Crystal record: MnFe2Cd6Ag3 (Cmmm)

This crystal was built from MnAu2Ag (P4/mmm) by replacing Au by Cd, then replacing 66.7% of the Mn by Fe in an ordered pattern.

PBEsol: plane-wave DFT, gave the structure
MACE-MPA-0: machine-learned potential, relaxed for itself

Computing times, on virtual CPUs of a shared AMD EPYC server
Method | k-points | One run
PBEsol | 10×10×5 | 2.2 min on 2 CPUs
MACE-MPA-0 | n/a | under 1 s on 1 CPU
PBEsol+DMFT (w2dynamics) | 10×10×4 | not given
One run is the wall time to compute the 12-atom cell from scratch, at fixed geometry with those k-points, plus any analysis of its bands, orbitals and charges, which differs between methods. DMFT's k-points and times are for primitive cells, which can have fewer atoms, and one run covers its bands and all the iterations of its loop.

The formation energy's elemental references include antiferromagnetic fcc Mn. The density of states is a broadened average over interpolated bands, and can be 20% or more from the value at the Fermi level itself. Bulk MnFe2Cd6Ag3 was computed with parallel spins. At its relaxed geometry under PBEsol, the lower of two antiparallel starts ends within 15 meV per magnetic atom, so the true order is left open.

The crystal is orthorhombic (Cmmm). Its primitive cell in POSCAR format:
MnFe2Cd6Ag3
1.0
2.8961 2.8961 0
-5.7874 2.8913 0
0 0 8.039
Fe Mn Ag Cd
2 1 3 6
Direct
0.0072 0.0143 0
0.6595 0.319 0
0.3333 0.6667 0
0.9997 0.9994 0.5
0.3333 0.6667 0.5
0.667 0.3339 0.5
0.4998 0.9995 0.2382
0.8333 0.6667 0.2341
0.1669 0.3338 0.2382
0.4998 0.9995 0.7618
0.8333 0.6667 0.7659
0.1669 0.3338 0.7618

Property | Method and value
Formation energy (eV/atom) | PBEsol gives 0.149, MACE-MPA-0 gives 0.124
Spin moment per atom (μB) | PBEsol gives 0.69
Volume per atom (Å³) | PBEsol gives 16.84, MACE-MPA-0 gives 18.18
Bulk modulus (GPa) | MACE-MPA-0 gives 76
Density of states within 0.4 eV of E_F (states/eV per atom) | PBEsol gives 0.55

It has no band gap in PBEsol. Dynamical mean-field theory (PBEsol+DMFT in w2dynamics; U = 6.6 eV and J = 0.82 eV on Fe d; U = 6 eV and J = 0.76 eV on Mn d) describes the paramagnet at 600 K. Such results depend on U and J. The paramagnet is a bad metal, in which d electrons of Mn scatter too strongly to form quasiparticles, so it has no mass enhancement. It has unscreened d moments of up to 3.4 μB.

At 0 K, PBEsol finds no imaginary vibration at the zone centre, though MACE-MPA-0 finds a vibration that is very soft or unstable. In PBEsol it is unstable against its elements.